Computed properties of RbZnI3 (Cmc21)

RbZnI3 was modelled from CsZnI3 (Cmc21) by replacing Cs by Rb.

How was it computed?
HSE06: hybrid DFT (our DFT code), gave the structure
r2SCAN: meta-GGA DFT (our DFT code), relaxed for itself
SevenNet-l3i5: machine-learned potential, relaxed for itself

Computing times, on virtual CPUs of a shared AMD EPYC server
Method | k-points | One run
HSE06 (our DFT code) | 3×3×4 | 65 s on 4 CPUs
r2SCAN (our DFT code) | 3×3×4 | 86 s on 1 CPU
r2SCAN+D3(BJ) (GPAW) | 3×3×4 | not given
mTASK (VASP) | 3×3×4 | not given
DD-r2SCANH (VASP) | 2×2×2 | not given
SevenNet-l3i5 | n/a | under 1 s on 1 CPU
One run is the wall time to compute the 10-atom cell from scratch, at fixed geometry with those k-points, plus any analysis of its bands, orbitals and charges, which differs between methods. One run of DD-r2SCANH (VASP) leaves out the run for its permittivity.

Spin-orbit coupling is left out of the properties listed below, though the crystal holds I. The formation energy's elemental references include the I2 molecule.

Where are the atoms?
The crystal is orthorhombic (Cmc21). Its primitive cell in extended XYZ format, in Å:
10
Lattice="4.199 -8.3004 0 4.199 8.3004 0 0 0 6.8969" pbc="T T T"
Zn 4.199 1.277 6.17
Zn 4.199 -1.277 2.722
I 4.199 1.26 3.476
I 4.199 -1.26 0.028
I 2.018 -2.512 3.38
I 6.38 2.512 6.829
I 6.38 -2.512 3.38
I 2.018 2.512 6.829
Rb 4.199 5.577 0.076
Rb 4.199 -5.577 3.524

What does the calculation predict?
Band gap (eV): HSE06 gives 4.16, r2SCAN gives 3.64
Formation energy (eV/atom): HSE06 gives −1.191, r2SCAN gives −1.263, SevenNet-l3i5 gives −1.098
Volume per atom (Å³): HSE06 gives 48.08, r2SCAN gives 44.46, SevenNet-l3i5 gives 48.86
Harmonic-mean electron mass (m_e): r2SCAN gives 0.356

In HSE06 the gap is nearly direct. mTASK in the program VASP disagrees on the harmonic-mean electron mass, giving 0.726 m_e. Local-orbital LDA in the program CP2K disagrees on the volume per atom, giving 38.84 Å³. PBEsol+D3(BJ) in the program VASP has no result, as it relaxes the crystal to another structure.

What is known of its stability?
At 0 K, HSE06 finds a vibration that is very soft or unstable.